Crystal record: PtHgS2 (P3m1)

The starting structure is a calculated one from the Alexandria database (agm003138475).

How was it computed?
The geometry is from PBEsol (VASP, 450 eV cutoff) under symmetry constraints. Single-point runs followed with G0W0@HSE06 (VASP).

Computing times, on virtual CPUs of a shared Intel Xeon server
Method | k-points | One run
PBEsol (VASP) | 10×10×4 | not given
r2SCAN (GPAW) | 10×10×4 | 2.2 min on 2 CPUs
SCAN+rVV10 (VASP) | 10×10×4 | not given
r2SCANh (VASP) | 4×4×2 | not given
HSE06 (VASP) | 4×4×2 | not given
G0W0@HSE06 (VASP) | 5×5×2 | not given
evGW0@r2SCAN (VASP) | 5×5×2 | not given
RPA@r2SCAN (VASP) | n/a | not given
One run is the wall time to compute the 4-atom cell from scratch, at fixed geometry with those k-points, plus any analysis of its bands, orbitals and charges, which differs between methods. Semilocal runs correct the energies, forces and stresses of r2SCANh (VASP) and HSE06 (VASP) for a coarse k-mesh, and a single run's time leaves them out. The RPA's time for a cell covers about twenty starts of its program, on the primitive cell and several k-meshes, which count as one run.

The G0W0@HSE06 k-mesh misses a band edge, which was reached by a step of 0.39 eV along the PBEsol bands. Spin-orbit coupling is left out of the properties listed below, though the crystal holds Hg and Pt. The formation energy's elemental references include the S8 molecule.

What does the calculation predict?
Band gap (eV): PBEsol gives 0.66, G0W0@HSE06 gives 1.45
Formation energy (eV/atom): PBEsol gives −0.279
Volume per atom (Å³): PBEsol gives 22.58
Harmonic-mean electron mass (m_e): PBEsol gives 0.289

In PBEsol the gap is indirect; the valence edge is mainly Hg s; the conduction edge is mainly Pt d and S p. In GPAW, PBEsol gives a band gap of 0.54 eV. The self-consistent evGW0@r2SCAN in the program VASP gives a band gap of 1.47 eV. The hybrid HSE06 in the program VASP disagrees on the volume per atom, giving 25.60 Å³. The machine-learned potential MACE-MPA-0 disagrees on the volume per atom, giving 25.29 Å³.

What is known of its stability?
At 0 K, PBEsol finds almost no stiffness against one strain. The RPA's numerical error is about 5 meV per atom in a crystal with a clear gap and 15 in one without, or at times three times that, so it doesn't resolve smaller differences. In RPA@r2SCAN (VASP), at the PBEsol geometry and so with some strain energy, this crystal's formation energy from the elements is −0.328 eV/atom.

Where are the atoms?
The crystal is trigonal (P3m1). Its primitive cell in JSON:
{"lattice_angstrom": [[3.5198, 0.0, 0.0], [-1.7599, 3.0482, 0.0], [0.0, 0.0, 8.4192]], "species": ["S", "S", "Pt", "Hg"], "fractional": [[0.0, 0.0, 0.6175], [0.6667, 0.3333, 0.3252], [0.3333, 0.6667, 0.4716], [0.0, 0.0, 0.0056]]}